Relaxed structures: AgF2

Films of AgF2 with (101) faces were cut to different thicknesses. Each has the bulk's composition, and bare surfaces. The in-plane lattice was held at the bulk's, and all atoms relaxed.

AgF2 (I4/mcm), relaxed in r2SCAN+SOC (our DFT code):
{"group": "I4/mcm", "cell": {"a": 5.531, "c": 10.825}, "sites": [["Ag", "4a", 0, 0, 0.25], ["Ag", "4d", 0, 0.5, 0], ["F", "16l", 0.1811, 0.3189, 0.3729]]}

AgF2 (I4/mcm), relaxed in vdW-DF-cx (SIESTA):
{"group": "I4/mcm", "cell": {"a": 5.549, "c": 10.888}, "sites": [["Ag", "4a", 0, 0, 0.25], ["Ag", "4d", 0, 0.5, 0], ["F", "16l", 0.1845, 0.3155, 0.3714]]}

The (101) surface of AgF2 (I4/mcm), 3.7 Å film, relaxed in r2SCAN (our DFT code):
9
Lattice="6.6807 0.0102 0 -2.2996 5.0334 0 0 0 15.9768" pbc="T T F"
F 5.322 0.753 6.497
F 4.594 3.53 6.727
Ag 0.542 0.44 7.225
F 2.404 0.118 8.019
Ag 4.545 1.949 7.988
F 0.651 2.359 7.958
Ag 1.626 3.977 8.751
F 3.318 2.947 9.25
F 4.941 0.579 9.48

The (101) surface of AgF2 (I4/mcm), 3.7 Å film, relaxed in PBEsol (our DFT code):
9
Lattice="6.6523 0 0 -2.2975 5.0288 0 0 0 15.9768" pbc="T T F"
F 5.312 0.772 6.491
F 4.556 3.515 6.72
Ag 0.539 0.431 7.23
F 0.67 2.345 7.947
F 2.384 0.088 8.03
Ag 4.521 1.943 7.988
Ag 1.619 3.963 8.747
F 3.31 2.946 9.257
F 4.889 0.579 9.486

The (101) surface of AgF2 (I4/mcm), 3.7 Å film, relaxed in r2SCAN+SOC (our DFT code):
9
Lattice="6.6776 0.0104 0 -2.2984 5.0308 0 0 0 15.9768" pbc="T T F"
F 5.309 0.759 6.502
F 4.565 3.521 6.716
Ag 0.537 0.433 7.225
F 2.398 0.1 8.018
Ag 4.541 1.954 7.988
F 0.667 2.35 7.958
Ag 1.634 3.975 8.752
F 3.34 2.961 9.261
F 4.941 0.591 9.475

The (101) surface of AgF2 (I4/mcm), 3.7 Å film, relaxed in vdW-DF-cx (SIESTA):
9
Lattice="6.7106 0.0159 0 -2.3057 5.0466 0 0 0 15.9768" pbc="T T F"
F 5.308 0.75 6.505
F 4.557 3.523 6.649
Ag 0.538 0.421 7.217
F 2.431 0.116 8.008
Ag 4.555 1.985 7.988
F 0.649 2.352 7.969
Ag 1.657 3.982 8.76
F 3.392 2.99 9.327
F 4.996 0.608 9.472

The (101) surface of AgF2 (I4/mcm), 6.1 Å film, relaxed in r2SCAN (our DFT code):
15
Lattice="6.6807 0.0102 0 -2.2996 5.0334 0 0 0 18.4359" pbc="T T F"
F 5.397 0.201 6.64
F -1.367 3.195 6.64
Ag 0.629 0.02 7.413
Ag 4.191 1.647 7.413
F 2.672 0.26 7.659
F 0.316 1.741 8.468
F 3.095 3.011 8.468
Ag 1.159 3.572 9.218
F 4.302 0.369 9.968
F -0.777 4.133 9.968
F 1.946 1.85 10.777
Ag 0.427 0.463 11.023
Ag 3.989 2.09 11.023
F -0.779 1.909 11.796
F 3.685 3.948 11.796

The (101) surface of AgF2 (I4/mcm), 6.1 Å film, relaxed in PBEsol (our DFT code):
15
Lattice="6.6523 0 0 -2.2975 5.0288 0 0 0 18.4359" pbc="T T F"
F 5.373 0.279 6.556
F -1.431 3.249 6.556
Ag 0.622 0.084 7.327
Ag 4.124 1.684 7.327
F 2.666 0.243 7.653
F 0.328 1.805 8.372
F 3.016 3.032 8.372
Ag 1.149 3.564 9.218
F 4.267 0.295 10.064
F -0.719 4.096 10.064
F 1.929 1.857 10.783
Ag 0.471 0.415 11.109
Ag 3.973 2.015 11.109
F -0.778 1.82 11.88
F 3.728 3.879 11.88

The (101) surface of AgF2 (I4/mcm), 6.1 Å film, relaxed in r2SCAN+SOC (our DFT code):
15
Lattice="6.6776 0.0104 0 -2.2984 5.0308 0 0 0 18.4359" pbc="T T F"
F 5.394 0.197 6.638
F -1.363 3.191 6.638
Ag 0.629 0.017 7.413
Ag 4.191 1.645 7.413
F 2.672 0.257 7.659
F 0.314 1.738 8.47
F 3.097 3.009 8.47
Ag 1.159 3.57 9.218
F 4.302 0.371 9.966
F -0.779 4.131 9.966
F 1.944 1.852 10.776
Ag 0.425 0.464 11.023
Ag 3.987 2.091 11.023
F -0.778 1.912 11.798
F 3.68 3.949 11.798

The (101) surface of AgF2 (I4/mcm), 6.1 Å film, relaxed in vdW-DF-cx (SIESTA):
15
Lattice="6.7106 0.0159 0 -2.3057 5.0466 0 0 0 18.4359" pbc="T T F"
F 5.411 0.154 6.58
F -1.324 3.177 6.58
Ag 4.241 1.635 7.41
Ag -1.678 5.031 7.41
F 2.709 0.208 7.695
F 0.278 1.708 8.483
F 3.167 3.028 8.483
Ag 1.167 3.583 9.218
F 4.362 0.412 9.952
F -0.832 4.139 9.952
F 1.931 1.912 10.741
Ag 0.399 0.485 11.026
Ag 4.013 2.136 11.026
F -0.771 1.966 11.856
F 3.659 3.99 11.856

The (101) surface of AgF2 (I4/mcm), 8.6 Å film, relaxed in r2SCAN (our DFT code):
21
Lattice="6.6807 0.0102 0 -2.2996 5.0334 0 0 0 20.8949" pbc="T T F"
F 5.98 1.099 6.375
F 3.312 0.16 7.03
Ag 1.226 0.689 7.212
Ag 4.382 1.861 7.285
F -1.494 3.644 7.28
F 2.655 2.616 8.078
F 0.161 2 8.922
Ag 1.221 3.696 9.155
F 4.566 0.357 9.442
F -0.385 4.654 9.917
Ag -0.008 0.338 10.447
F 3.656 3.458 10.978
F 1.363 1.936 11.453
Ag 3.329 1.617 11.74
F 5.305 1.308 11.972
F 0.907 4.86 12.817
Ag 0.347 3.059 13.61
F -1.535 3.625 13.615
Ag 3.299 4.678 13.683
F 2.334 2.756 13.865
F -0.123 1.353 14.52

The (101) surface of AgF2 (I4/mcm), 8.6 Å film, relaxed in PBEsol (our DFT code):
21
Lattice="6.6523 0 0 -2.2975 5.0288 0 0 0 20.8949" pbc="T T F"
F 5.964 1.104 6.325
F 3.261 0.159 6.972
Ag 1.205 0.689 7.16
Ag 4.34 1.863 7.198
F -1.512 3.659 7.182
F 2.58 2.606 7.941
F 0.167 1.985 8.928
Ag 1.213 3.684 9.091
F 4.613 0.301 9.353
F -0.371 4.648 9.894
Ag -0.005 0.33 10.447
F 3.622 3.432 11.001
F 1.348 1.849 11.542
Ag 3.314 1.605 11.804
F 5.282 1.283 11.967
F 0.936 4.894 12.954
Ag 0.346 3.077 13.697
F -1.536 3.648 13.713
Ag 3.285 4.679 13.735
F 2.34 2.778 13.923
F -0.144 1.352 14.57

The (101) surface of AgF2 (I4/mcm), 8.6 Å film, relaxed in r2SCAN+SOC (our DFT code):
21
Lattice="6.6776 0.0104 0 -2.2984 5.0308 0 0 0 20.8949" pbc="T T F"
F 5.985 1.101 6.372
F 3.316 0.161 7.029
Ag 1.233 0.693 7.208
Ag 4.388 1.862 7.284
F -1.487 3.647 7.279
F 2.658 2.618 8.075
F 0.166 1.997 8.919
Ag 1.223 3.696 9.155
F 4.566 0.363 9.443
F -0.383 4.653 9.922
Ag -0.009 0.339 10.447
F 3.653 3.456 10.973
F 1.357 1.937 11.452
Ag 3.325 1.615 11.74
F 5.301 1.303 11.976
F 0.902 4.856 12.82
Ag 0.341 3.054 13.61
F -1.542 3.621 13.616
Ag 3.289 4.673 13.686
F 2.329 2.75 13.866
F -0.13 1.347 14.523

The (101) surface of AgF2 (I4/mcm), 8.6 Å film, relaxed in vdW-DF-cx (SIESTA):
21
Lattice="6.7106 0.0159 0 -2.3057 5.0466 0 0 0 20.8949" pbc="T T F"
F 6.122 1.172 6.305
F 3.403 0.168 6.974
Ag 1.331 0.746 7.164
Ag 4.491 1.904 7.268
F -1.438 3.731 7.304
F 2.661 2.635 7.965
F 0.191 1.997 8.913
Ag 1.272 3.712 9.173
F 4.608 0.409 9.44
F -0.32 4.669 10.044
Ag 0.005 0.309 10.447
F 3.633 3.426 10.851
F 1.322 1.958 11.455
Ag 3.314 1.595 11.722
F 5.318 1.289 11.982
F 0.914 4.887 12.93
Ag 0.269 3.024 13.627
F -1.636 3.64 13.591
Ag 3.212 4.656 13.73
F 2.293 2.711 13.921
F -0.245 1.313 14.59
